Relaxed structures: Zn5S3Se2

In Zn5S3Se2, every Zn atom was replaced by Mg, Cd or Hg. Each began in the structure of Zn5S3Se2, and the atoms and the lattice relaxed within its symmetry.

Mg5S3Se2 (R3m), relaxed in PBEsol:
{"group": "R3m", "cell": {"a": 4.079, "c": 49.869}, "sites": [["Mg", "3a", 0, 0, 0.0023], ["Mg", "3a", 0, 0, 0.2655], ["Mg", "3a", 0, 0, 0.4643], ["Mg", "3a", 0, 0, 0.7333], ["Mg", "3a", 0, 0, 0.8678], ["S", "3a", 0, 0, 0.0514], ["S", "3a", 0, 0, 0.7824], ["S", "3a", 0, 0, 0.9169], ["Se", "3a", 0, 0, 0.317], ["Se", "3a", 0, 0, 0.5158]]}
